Orthorhombic Tb3Mn3Sn8 from first principles

The starting structure is that of Dy3Rh3Ga8 (Immm), with Dy replaced by Tb, Rh replaced by Mn, and Ga replaced by Sn.

VASP relaxed the atoms and the lattice in PBE, with PBE PAW potentials (Mn_pv, Sn_d, Tb_3), a 520 eV cutoff, Gaussian smearing of 0.1 eV and 6×6×6 k-points along the computed cell's own vectors. The spins are collinear and spin–orbit coupling is left out, so no moment has an orbital part. An atom's moment is the part within a sphere round it, so the atoms' moments needn't add up to the cell's. In a test, such moments on V to Ni lay typically 0.2 to 0.4 μB from measured ordered moments. In a test, a search of spin orders like the one below ended with antiparallel spins for three in four known antiferromagnets, and with parallel ones for seven in eight ferromagnets.

Computing times, on virtual CPUs of a shared Intel Xeon server
Method | k-points | Work | Runs | Total CPU time
PBE (VASP) | 6×6×6 | 1 cell of 14 atoms, relaxed | 7 | 25 h
A total includes any relaxation, mostly from another method's geometry, and further runs for band edges, spin states, other properties or references, whose cells and meshes can differ.

A machine-learned potential finds that the relaxed structure, once disturbed, distorts and gains about 6 meV per atom or more. The atoms moved far, or the cell changed much in shape, as it relaxed. So its bonds may not be those of the starting structure. The 4f electrons of Tb are frozen in the core, as in Tb³⁺, so no computed moment includes theirs. By Hund's rules the free ion has 9 μB, from spin and orbit together, and a crystal's field can lower that. The PBE formation energy is against the pure elements, each relaxed by the same method, and has no fitted corrections. In a test on known compounds, such values lay typically 0.05 eV per atom from measured enthalpies, and over 0.18 in one case of ten. It doesn't show whether the crystal is stable against other compounds.

Net spin moment of the 14-atom cell, without the 4f electrons of Tb: PBE gives 8.74 μB
Formation energy: PBE gives −0.177 eV/atom
Volume: PBE gives 24.01 Å³ per atom

In PBE the state given has parallel spins, and no gap or one of under 0.1 eV. Its spins started with sizes of 4 μB on Mn. The crystal was first relaxed from a start with parallel spins, and two other patterns of signs were then tried at that geometry. The first state is the one given. The nearest other had antiparallel spins that cancel, and lay 23 meV per atom of Mn above it. An order that wasn't tried may lie lower. The relaxation kept the symmetry of the atoms and their starting spins. Any distortions of under 0.02 Å were then averaged out.

The crystal is orthorhombic (Immm). Its 14-atom cell in fractional coordinates:
a, b, c = 4.443, 9.016, 9.016 Å; α, β, γ = 86.2°, 75.74°, 104.26°
Mn 0.5 0 0
Mn 0.8711 0.8711 0.1289
Mn 0.1289 0.1289 0.8711
Sn 0.679 0.0504 0.6923
Sn 0.321 0.9496 0.3077
Sn 0.321 0.6923 0.0504
Sn 0.679 0.3077 0.9496
Sn 0.6399 0.7749 0.4951
Sn 0.3601 0.2251 0.5049
Sn 0.3601 0.4951 0.7749
Sn 0.6399 0.5049 0.2251
Tb 0 0.5 0.5
Tb 0 0.2068 0.2068
Tb 0 0.7932 0.7932

Spin moments in μB, without the 4f electrons of Tb, in the same order of atoms:
PBE: 2.44 3.21 3.21 −0.04 −0.04 −0.04 −0.04 0.00 0.00 0.00 0.00 0.05 −0.13 −0.13